Relaxed structures: Ba7Al10

In Ba7Al10, one Al atom in 20 (site 2 of 3) was replaced by Zn or Ge. All runs used one cell of 34 atoms, in which the atoms and the lattice relaxed.

Zn substituting for Al (site 2 of 3) in Ba7Al10 (R-3m), 1 in 20, relaxed in r2SCAN:
34
Lattice="3.026 5.2412 0 6.052 0 0 -3.026 1.7471 -32.9009" pbc="T T T"
Al 0 3.494 -31.191
Ba 3.026 5.241 -31.105
Al -1.592 2.575 -29.199
Al 1.592 2.575 -29.199
Al 0 5.332 -29.199
Ba 3.026 5.241 -27.328
Al 0 3.494 -27.151
Ba 3.026 1.747 -26.007
Ba 0 3.494 -23.365
Al 3.026 1.747 -22.205
Ba 3.026 5.241 -22.05
Al 1.435 2.665 -20.164
Al 4.617 2.665 -20.164
Al 6.052 5.152 -20.164
Ba 3.026 5.241 -18.295
Al 3.026 1.747 -18.161
Ba 6.052 3.494 -16.436
Al 3.026 5.241 -14.729
Ba 3.026 1.747 -14.594
Al 0 1.838 -12.727
Al 1.434 4.322 -12.727
Al 4.618 4.322 -12.727
Ba 3.026 1.747 -10.835
Al 3.026 5.241 -10.689
Ba 6.052 3.494 -9.518
Ba 3.026 5.241 -6.913
Al 6.052 3.494 -5.681
Ba 3.026 1.747 -5.54
Al 6.052 1.639 -3.671
Al 4.445 4.422 -3.671
Al 7.659 4.422 -3.671
Ba 3.026 1.747 -1.828
Zn 6.052 3.494 -1.761
Ba 3.026 5.241 -0.195

Zn substituting for Al (site 2 of 3) in Ba7Al10 (R-3m), 1 in 20, relaxed in PBEsol:
34
Lattice="2.9794 5.1605 0 5.9588 0 0 -2.9794 1.7202 -32.3015" pbc="T T T"
Al 0 3.44 -30.678
Ba 2.979 5.16 -30.516
Al -1.56 2.54 -28.661
Al 1.56 2.54 -28.661
Al 0 5.242 -28.661
Ba 2.979 5.16 -26.792
Al 0 3.44 -26.591
Ba 2.979 1.72 -25.543
Ba 0 3.44 -22.933
Al 2.979 1.72 -21.866
Ba 2.979 5.16 -21.682
Al 1.421 2.62 -19.803
Al 4.538 2.62 -19.803
Al 5.959 5.081 -19.803
Ba 2.979 5.16 -17.982
Al 2.979 1.72 -17.773
Ba 5.959 3.44 -16.142
Al 2.979 5.16 -14.52
Ba 2.979 1.72 -14.312
Al 0 1.802 -12.492
Al 1.419 4.26 -12.492
Al 4.54 4.26 -12.492
Ba 2.979 1.72 -10.607
Al 2.979 5.16 -10.433
Ba 5.959 3.44 -9.352
Ba 2.979 5.16 -6.788
Al 5.959 3.44 -5.655
Ba 2.979 1.72 -5.477
Al 5.959 1.629 -3.611
Al 4.39 4.346 -3.611
Al 7.528 4.346 -3.611
Ba 2.979 1.72 -1.812
Zn 5.959 3.44 -1.669
Ba 2.979 5.16 -0.152

Ge substituting for Al (site 2 of 3) in Ba7Al10 (R-3m), 1 in 20, relaxed in r2SCAN:
34
Lattice="3.0214 5.2332 0 6.0428 0 0 -3.0214 1.7444 -32.8351" pbc="T T T"
Ba 3.021 1.744 -32.715
Al 0 3.489 -31.162
Ba 3.021 5.233 -31.099
Al -1.599 2.565 -29.18
Al 1.599 2.565 -29.18
Al 0 5.336 -29.18
Ba 3.021 5.233 -27.283
Al 0 3.489 -27.151
Ba 3.021 1.744 -25.965
Ba 0 3.489 -23.344
Al 3.021 1.744 -22.181
Ba 3.021 5.233 -22.028
Al 1.433 2.661 -20.141
Al 4.61 2.661 -20.141
Al 6.043 5.144 -20.141
Ba 3.021 5.233 -18.265
Al 3.021 1.744 -18.137
Ba 0 3.489 -16.417
Al 3.021 5.233 -14.699
Ba 3.021 1.744 -14.567
Al 0 1.832 -12.693
Al 1.435 4.317 -12.693
Al 4.608 4.317 -12.693
Ba 3.021 1.744 -10.808
Al 3.021 5.233 -10.65
Ba 6.043 3.489 -9.489
Ba 3.021 5.233 -6.894
Al 6.043 3.489 -5.708
Ba 3.021 1.744 -5.565
Al 6.043 1.653 -3.655
Al 4.453 4.407 -3.655
Al 7.633 4.407 -3.655
Ba 3.021 1.744 -1.786
Ge 6.043 3.489 -1.695

Ge substituting for Al (site 2 of 3) in Ba7Al10 (R-3m), 1 in 20, relaxed in PBEsol:
34
Lattice="2.9752 5.1532 0 5.9505 0 0 -2.9752 1.7177 -32.2422" pbc="T T T"
Ba 2.975 1.718 -32.154
Al 0 3.436 -30.649
Ba 2.975 5.153 -30.519
Al -1.563 2.533 -28.639
Al 1.563 2.533 -28.639
Al 0 5.241 -28.639
Ba 2.975 5.153 -26.757
Al 0 3.436 -26.582
Ba 2.975 1.718 -25.499
Ba 0 3.435 -22.91
Al 2.975 1.718 -21.843
Ba 2.975 5.153 -21.663
Al 1.419 2.616 -19.78
Al 4.531 2.616 -19.78
Al 5.95 5.075 -19.78
Ba 2.975 5.153 -17.951
Al 2.975 1.718 -17.748
Ba 0 3.436 -16.121
Al 2.975 5.153 -14.489
Ba 2.975 1.718 -14.283
Al 0 1.794 -12.454
Al 1.421 4.256 -12.454
Al 4.529 4.256 -12.454
Ba 2.975 1.718 -10.573
Al 2.975 5.153 -10.386
Ba 5.95 3.435 -9.327
Ba 2.975 5.153 -6.75
Al 5.95 3.435 -5.685
Ba 2.975 1.718 -5.503
Al 5.95 1.641 -3.609
Al 4.396 4.333 -3.609
Al 7.505 4.333 -3.609
Ba 2.975 1.718 -1.776
Ge 5.95 3.435 -1.621
